Relaxed structures: Sn2Ge9Si

In Sn2Ge9Si, one Ge atom in 36 (site 7 of 9) was replaced by Ga, In or Sb. All runs used one cell of 48 atoms, in which the atoms and the lattice relaxed.

Sn2Ge9Si (P3m1), relaxed in r2SCAN+rVV10:
{"group": "P3m1", "cell": {"a": 4.101, "c": 20.034}, "sites": [["Ge", "1a", 0, 0, 0.375], ["Ge", "1a", 0, 0, 0.4973], ["Ge", "1a", 0, 0, 0.8781], ["Ge", "1a", 0, 0, 0.999], ["Ge", "1b", "1/3", "2/3", 0.1809], ["Ge", "1b", "1/3", "2/3", 0.5353], ["Ge", "1b", "1/3", "2/3", 0.6578], ["Ge", "1c", "2/3", "1/3", 0.3365], ["Ge", "1c", "2/3", "1/3", 0.6963], ["Si", "1c", "2/3", "1/3", 0.2169], ["Sn", "1b", "1/3", "2/3", 0.049], ["Sn", "1c", "2/3", "1/3", 0.8279]]}

Ga substituting for Ge (site 7 of 9) in Sn2Ge9Si (P3m1), 1 in 36, spin-polarized, relaxed in r2SCAN:
{"group": "P3m1", "cell": {"a": 8.201, "c": 20.152}, "sites": [["Ga", "1a", 0, 0, 0.3418], ["Ge", "1a", 0, 0, 0.463], ["Ge", "1a", 0, 0, 0.8194], ["Ge", "1b", "1/3", "2/3", 0.0004], ["Ge", "1b", "1/3", "2/3", 0.1201], ["Ge", "1b", "1/3", "2/3", 0.502], ["Ge", "1b", "1/3", "2/3", 0.6243], ["Ge", "1c", "2/3", "1/3", 0.3044], ["Ge", "1c", "2/3", "1/3", 0.6644], ["Ge", "3d", 0.0041, 0.502, 0.3408], ["Ge", "3d", 0.1645, 0.3289, 0.3045], ["Ge", "3d", 0.1666, 0.3332, 0.6636], ["Ge", "3d", 0.3315, 0.1658, 0.5028], ["Ge", "3d", 0.332, 0.166, 0.1223], ["Ge", "3d", 0.3332, 0.1666, 0.002], ["Ge", "3d", 0.3345, 0.1672, 0.6247], ["Ge", "3d", 0.5001, 0.0002, 0.8195], ["Ge", "3d", 0.5004, 0.0009, 0.4635], ["Si", "1c", "2/3", "1/3", 0.7832], ["Si", "3d", 0.1667, 0.3335, 0.7829], ["Sn", "1a", 0, 0, 0.9511], ["Sn", "1c", "2/3", "1/3", 0.1729], ["Sn", "3d", 0.1681, 0.3362, 0.1737], ["Sn", "3d", 0.5004, 0.0009, 0.951]]}

Ga substituting for Ge (site 7 of 9) in Sn2Ge9Si (P3m1), 1 in 36, spin-polarized, relaxed in PBEsol:
{"group": "P3m1", "cell": {"a": 8.207, "c": 20.125}, "sites": [["Ga", "1a", 0, 0, 0.3422], ["Ge", "1a", 0, 0, 0.4635], ["Ge", "1a", 0, 0, 0.8181], ["Ge", "1b", "1/3", "2/3", 0], ["Ge", "1b", "1/3", "2/3", 0.1198], ["Ge", "1b", "1/3", "2/3", 0.5022], ["Ge", "1b", "1/3", "2/3", 0.6248], ["Ge", "1c", "2/3", "1/3", 0.3052], ["Ge", "1c", "2/3", "1/3", 0.6643], ["Ge", "3d", 0.0039, 0.502, 0.3412], ["Ge", "3d", 0.1645, 0.329, 0.3051], ["Ge", "3d", 0.1667, 0.3333, 0.6634], ["Ge", "3d", 0.3316, 0.1658, 0.5031], ["Ge", "3d", 0.3321, 0.1661, 0.1221], ["Ge", "3d", 0.333, 0.1665, 0.0017], ["Ge", "3d", 0.3344, 0.1672, 0.6253], ["Ge", "3d", 0.5, 0.0001, 0.8182], ["Ge", "3d", 0.5005, 0.0009, 0.4641], ["Si", "1c", "2/3", "1/3", 0.7832], ["Si", "3d", 0.1667, 0.3334, 0.7828], ["Sn", "1a", 0, 0, 0.9498], ["Sn", "1c", "2/3", "1/3", 0.1737], ["Sn", "3d", 0.1681, 0.3363, 0.1744], ["Sn", "3d", 0.5006, 0.0011, 0.9497]]}

Ga substituting for Ge (site 7 of 9) in Sn2Ge9Si (P3m1), 1 in 36, spin-polarized, relaxed in r2SCAN+rVV10:
{"group": "P3m1", "cell": {"a": 8.171, "c": 20.077}, "sites": [["Ga", "1a", 0, 0, 0.3418], ["Ge", "1a", 0, 0, 0.463], ["Ge", "1a", 0, 0, 0.8193], ["Ge", "1b", "1/3", "2/3", 0.0004], ["Ge", "1b", "1/3", "2/3", 0.1201], ["Ge", "1b", "1/3", "2/3", 0.502], ["Ge", "1b", "1/3", "2/3", 0.6242], ["Ge", "1c", "2/3", "1/3", 0.3045], ["Ge", "1c", "2/3", "1/3", 0.6643], ["Ge", "3d", 0.004, 0.502, 0.3408], ["Ge", "3d", 0.1645, 0.3289, 0.3046], ["Ge", "3d", 0.1666, 0.3332, 0.6635], ["Ge", "3d", 0.3315, 0.1658, 0.5027], ["Ge", "3d", 0.332, 0.166, 0.1224], ["Ge", "3d", 0.3331, 0.1666, 0.002], ["Ge", "3d", 0.3345, 0.1672, 0.6247], ["Ge", "3d", 0.5001, 0.0002, 0.8194], ["Ge", "3d", 0.5005, 0.0009, 0.4636], ["Si", "1c", "2/3", "1/3", 0.7832], ["Si", "3d", 0.1667, 0.3335, 0.7829], ["Sn", "1a", 0, 0, 0.9509], ["Sn", "1c", "2/3", "1/3", 0.1731], ["Sn", "3d", 0.1681, 0.3363, 0.1738], ["Sn", "3d", 0.5005, 0.0009, 0.9508]]}

In substituting for Ge (site 7 of 9) in Sn2Ge9Si (P3m1), 1 in 36, spin-polarized, relaxed in r2SCAN:
{"group": "P3m1", "cell": {"a": 8.233, "c": 20.206}, "sites": [["Ge", "1a", 0, 0, 0.4694], ["Ge", "1a", 0, 0, 0.8195], ["Ge", "1b", "1/3", "2/3", 0.1165], ["Ge", "1b", "1/3", "2/3", 0.5027], ["Ge", "1b", "1/3", "2/3", 0.625], ["Ge", "1b", "1/3", "2/3", 0.9977], ["Ge", "1c", "2/3", "1/3", 0.3037], ["Ge", "1c", "2/3", "1/3", 0.6663], ["Ge", "3d", 0.0039, 0.502, 0.3409], ["Ge", "3d", 0.1666, 0.3332, 0.6642], ["Ge", "3d", 0.1715, 0.3429, 0.3012], ["Ge", "3d", 0.3325, 0.1662, 0.1221], ["Ge", "3d", 0.3332, 0.1666, 0.0017], ["Ge", "3d", 0.3336, 0.1668, 0.5047], ["Ge", "3d", 0.3362, 0.1681, 0.6263], ["Ge", "3d", 0.5002, 0.0003, 0.4639], ["Ge", "3d", 0.5002, 0.0004, 0.8194], ["In", "1a", 0, 0, 0.3416], ["Si", "1c", "2/3", "1/3", 0.7842], ["Si", "3d", 0.1668, 0.3336, 0.7834], ["Sn", "1a", 0, 0, 0.9512], ["Sn", "1c", "2/3", "1/3", 0.1723], ["Sn", "3d", 0.1697, 0.3393, 0.1715], ["Sn", "3d", 0.5011, 0.0021, 0.9506]]}

In substituting for Ge (site 7 of 9) in Sn2Ge9Si (P3m1), 1 in 36, spin-polarized, relaxed in PBEsol:
{"group": "P3m1", "cell": {"a": 8.238, "c": 20.169}, "sites": [["Ge", "1a", 0, 0, 0.47], ["Ge", "1a", 0, 0, 0.8185], ["Ge", "1b", "1/3", "2/3", 0.1163], ["Ge", "1b", "1/3", "2/3", 0.5029], ["Ge", "1b", "1/3", "2/3", 0.6255], ["Ge", "1b", "1/3", "2/3", 0.9971], ["Ge", "1c", "2/3", "1/3", 0.3042], ["Ge", "1c", "2/3", "1/3", 0.6661], ["Ge", "3d", 0.0034, 0.5017, 0.3413], ["Ge", "3d", 0.1666, 0.3332, 0.6638], ["Ge", "3d", 0.1715, 0.3431, 0.3017], ["Ge", "3d", 0.3327, 0.1663, 0.122], ["Ge", "3d", 0.333, 0.1665, 0.0014], ["Ge", "3d", 0.3339, 0.1669, 0.5049], ["Ge", "3d", 0.336, 0.168, 0.6269], ["Ge", "3d", 0.5001, 0.0003, 0.4645], ["Ge", "3d", 0.5002, 0.0003, 0.8185], ["In", "1a", 0, 0, 0.342], ["Si", "1c", "2/3", "1/3", 0.7843], ["Si", "3d", 0.1667, 0.3335, 0.7833], ["Sn", "1a", 0, 0, 0.9502], ["Sn", "1c", "2/3", "1/3", 0.1729], ["Sn", "3d", 0.1697, 0.3394, 0.1719], ["Sn", "3d", 0.5013, 0.0026, 0.9497]]}

In substituting for Ge (site 7 of 9) in Sn2Ge9Si (P3m1), 1 in 36, spin-polarized, relaxed in r2SCAN+rVV10:
{"group": "P3m1", "cell": {"a": 8.202, "c": 20.131}, "sites": [["Ge", "1a", 0, 0, 0.4695], ["Ge", "1a", 0, 0, 0.8195], ["Ge", "1b", "1/3", "2/3", 0.1165], ["Ge", "1b", "1/3", "2/3", 0.5026], ["Ge", "1b", "1/3", "2/3", 0.6249], ["Ge", "1b", "1/3", "2/3", 0.9976], ["Ge", "1c", "2/3", "1/3", 0.3038], ["Ge", "1c", "2/3", "1/3", 0.6662], ["Ge", "3d", 0.0038, 0.5019, 0.3409], ["Ge", "3d", 0.1666, 0.3332, 0.664], ["Ge", "3d", 0.1714, 0.3429, 0.3014], ["Ge", "3d", 0.3324, 0.1662, 0.1222], ["Ge", "3d", 0.3331, 0.1665, 0.0018], ["Ge", "3d", 0.3337, 0.1669, 0.5046], ["Ge", "3d", 0.3362, 0.1681, 0.6262], ["Ge", "3d", 0.5002, 0.0003, 0.4639], ["Ge", "3d", 0.5002, 0.0004, 0.8195], ["In", "1a", 0, 0, 0.3416], ["Si", "1c", "2/3", "1/3", 0.7842], ["Si", "3d", 0.1668, 0.3336, 0.7834], ["Sn", "1a", 0, 0, 0.9511], ["Sn", "1c", "2/3", "1/3", 0.1725], ["Sn", "3d", 0.1697, 0.3395, 0.1716], ["Sn", "3d", 0.5012, 0.0023, 0.9506]]}

Sb substituting for Ge (site 7 of 9) in Sn2Ge9Si (P3m1), 1 in 36, relaxed in r2SCAN:
{"group": "P3m1", "cell": {"a": 8.279, "c": 20.209}, "sites": [["Ge", "1a", 0, 0, 0.4729], ["Ge", "1a", 0, 0, 0.8191], ["Ge", "1b", "1/3", "2/3", 0.1188], ["Ge", "1b", "1/3", "2/3", 0.5044], ["Ge", "1b", "1/3", "2/3", 0.6265], ["Ge", "1b", "1/3", "2/3", 0.9985], ["Ge", "1c", "2/3", "1/3", 0.3024], ["Ge", "1c", "2/3", "1/3", 0.6648], ["Ge", "3d", 0.0014, 0.5007, 0.4659], ["Ge", "3d", 0.1667, 0.3334, 0.6642], ["Ge", "3d", 0.177, 0.3541, 0.3001], ["Ge", "3d", 0.3334, 0.1667, 0.0001], ["Ge", "3d", 0.334, 0.167, 0.6269], ["Ge", "3d", 0.3345, 0.1673, 0.1211], ["Ge", "3d", 0.3373, 0.1687, 0.5049], ["Ge", "3d", 0.5001, 0.0003, 0.819], ["Ge", "3d", 0.5015, 0.003, 0.3436], ["Sb", "1a", 0, 0, 0.3416], ["Si", "1c", "2/3", "1/3", 0.7837], ["Si", "3d", 0.1666, 0.3332, 0.7835], ["Sn", "1a", 0, 0, 0.9509], ["Sn", "1c", "2/3", "1/3", 0.1709], ["Sn", "3d", 0.1675, 0.3349, 0.1687], ["Sn", "3d", 0.5005, 0.0009, 0.9505]]}

Sb substituting for Ge (site 7 of 9) in Sn2Ge9Si (P3m1), 1 in 36, relaxed in PBEsol:
{"group": "P3m1", "cell": {"a": 8.272, "c": 20.168}, "sites": [["Ge", "1a", 0, 0, 0.473], ["Ge", "1a", 0, 0, 0.8185], ["Ge", "1b", "1/3", "2/3", 0.1186], ["Ge", "1b", "1/3", "2/3", 0.5045], ["Ge", "1b", "1/3", "2/3", 0.6269], ["Ge", "1b", "1/3", "2/3", 0.998], ["Ge", "1c", "2/3", "1/3", 0.3027], ["Ge", "1c", "2/3", "1/3", 0.6646], ["Ge", "3d", 0.0014, 0.5007, 0.4663], ["Ge", "3d", 0.1667, 0.3334, 0.6642], ["Ge", "3d", 0.1772, 0.3545, 0.3004], ["Ge", "3d", 0.3333, 0.1666, 0], ["Ge", "3d", 0.3338, 0.1669, 0.6272], ["Ge", "3d", 0.3344, 0.1672, 0.1211], ["Ge", "3d", 0.3373, 0.1686, 0.5049], ["Ge", "3d", 0.5002, 0.0003, 0.8182], ["Ge", "3d", 0.5018, 0.0035, 0.3438], ["Sb", "1a", 0, 0, 0.3413], ["Si", "1c", "2/3", "1/3", 0.7838], ["Si", "3d", 0.1666, 0.3332, 0.7838], ["Sn", "1a", 0, 0, 0.9502], ["Sn", "1c", "2/3", "1/3", 0.1713], ["Sn", "3d", 0.1675, 0.3351, 0.1691], ["Sn", "3d", 0.5006, 0.0011, 0.9498]]}

Sb substituting for Ge (site 7 of 9) in Sn2Ge9Si (P3m1), 1 in 36, relaxed in r2SCAN+rVV10:
{"group": "P3m1", "cell": {"a": 8.25, "c": 20.114}, "sites": [["Ge", "1a", 0, 0, 0.4728], ["Ge", "1a", 0, 0, 0.8192], ["Ge", "1b", "1/3", "2/3", 0.1186], ["Ge", "1b", "1/3", "2/3", 0.5043], ["Ge", "1b", "1/3", "2/3", 0.6266], ["Ge", "1b", "1/3", "2/3", 0.9982], ["Ge", "1c", "2/3", "1/3", 0.3026], ["Ge", "1c", "2/3", "1/3", 0.6646], ["Ge", "3d", 0.0014, 0.5007, 0.4659], ["Ge", "3d", 0.1667, 0.3334, 0.6641], ["Ge", "3d", 0.1773, 0.3546, 0.3001], ["Ge", "3d", 0.3333, 0.1667, 0.0002], ["Ge", "3d", 0.3339, 0.167, 0.6269], ["Ge", "3d", 0.3345, 0.1673, 0.1213], ["Ge", "3d", 0.3372, 0.1686, 0.5047], ["Ge", "3d", 0.5002, 0.0003, 0.819], ["Ge", "3d", 0.5015, 0.0031, 0.3436], ["Sb", "1a", 0, 0, 0.3412], ["Si", "1c", "2/3", "1/3", 0.7837], ["Si", "3d", 0.1666, 0.3332, 0.7836], ["Sn", "1a", 0, 0, 0.951], ["Sn", "1c", "2/3", "1/3", 0.1711], ["Sn", "3d", 0.1676, 0.3352, 0.1687], ["Sn", "3d", 0.5006, 0.0012, 0.9506]]}
